Relaxed structures: Sr2HfZrO6

Films of Sr2HfZrO6 with (001) faces were cut to different thicknesses. Each has the bulk's composition, and bare surfaces. Indices refer to the conventional cell of the ordered crystal (P21/c). The in-plane lattice was held at the bulk's, and all atoms relaxed.

The (001) surface of Sr2HfZrO6 (P21/c), 5.9 Å film, relaxed in PBE (GPAW):
20
Lattice="8.243 0 0 0 5.8164 0 0 0 18.491" pbc="T T F"
O 4.23 4.204 6.842
O 8.135 4.184 6.838
Sr 2.059 3.145 7.194
Sr 6.187 2.769 7.485
O 6.191 0.307 7.907
Zr 4.187 5.596 8.186
Hf 8.188 5.595 8.192
O 2.056 5.418 8.292
O 0.294 1.833 8.504
O 3.836 1.847 8.503
O 7.952 4.741 9.987
O 4.41 4.755 9.988
O 6.19 2.51 10.199
Hf 0.058 2.687 10.299
Zr 4.059 2.688 10.305
O 2.055 3.215 10.584
Sr 2.059 5.678 11.006
Sr 6.187 0.237 11.297
O 4.016 1.296 11.649
O 0.111 1.276 11.653

The (001) surface of Sr2HfZrO6 (P21/c), 8.8 Å film, relaxed in PBE (GPAW):
30
Lattice="8.243 0 0 0 5.8164 0 0 0 21.4213" pbc="T T F"
O 0.039 3.931 6.865
O 4.088 3.948 6.858
O 6.193 0.26 7.377
Sr 6.195 2.779 7.595
Sr 2.055 2.781 7.754
Zr 4.193 5.601 7.829
O 2.051 0.135 7.857
Hf 8.18 5.607 7.854
O 4.243 1.716 8.989
O 8.122 1.698 8.992
O 4.413 4.682 9.573
O 7.946 4.671 9.589
O 2.059 3.129 10.357
Sr 2.07 5.707 10.587
Hf 0.002 2.908 10.711
Zr 4.123 2.908 10.711
Sr 6.177 0.11 10.835
O 6.188 2.687 11.065
O 0.301 1.145 11.832
O 3.834 1.135 11.848
O 0.125 4.118 12.429
O 4.003 4.1 12.433
Hf 0.067 0.209 13.568
Zr 4.054 0.215 13.592
O 6.196 5.681 13.565
Sr 6.191 3.035 13.668
Sr 2.052 3.037 13.826
O 2.053 5.556 14.044
O 4.159 1.868 14.563
O 8.208 1.885 14.556

The (001) surface of Sr2HfZrO6 (P21/c), 11.7 Å film, relaxed in PBE (GPAW):
40
Lattice="8.243 0 0 0 5.8164 0 0 0 24.3516" pbc="T T F"
O 4.172 3.986 6.838
O 8.196 3.972 6.844
O 6.196 0.365 7.533
Sr 2.051 2.866 7.543
O 2.056 0.036 7.739
Sr 6.197 2.829 7.758
Zr 4.176 5.624 7.841
Hf 8.196 5.632 7.868
O 0.164 1.753 8.946
O 3.959 1.784 8.931
O 4.346 4.727 9.588
O 8.015 4.705 9.605
Sr 2.067 0.007 10.619
O 6.184 2.592 10.665
Zr 4.129 2.852 10.653
Hf 8.239 2.861 10.672
O 2.058 3.278 10.761
Sr 6.177 5.799 10.991
O 0.261 1.241 11.938
O 3.862 1.256 11.932
O 7.986 4.149 12.414
O 4.385 4.165 12.42
Sr 2.07 2.891 13.36
O 6.19 0.37 13.591
Sr 6.18 2.915 13.733
O 2.063 5.5 13.687
Hf 0.009 5.769 13.68
Zr 4.119 5.76 13.699
O 0.233 1.797 14.747
O 3.901 1.819 14.763
O 4.288 4.692 15.42
O 8.084 4.661 15.405
Hf 0.052 2.724 16.484
Zr 4.071 2.716 16.511
O 6.192 2.944 16.612
Sr 2.051 5.737 16.593
O 2.052 3.273 16.818
Sr 6.197 5.774 16.808
O 0.051 1.064 17.508
O 4.075 1.077 17.514
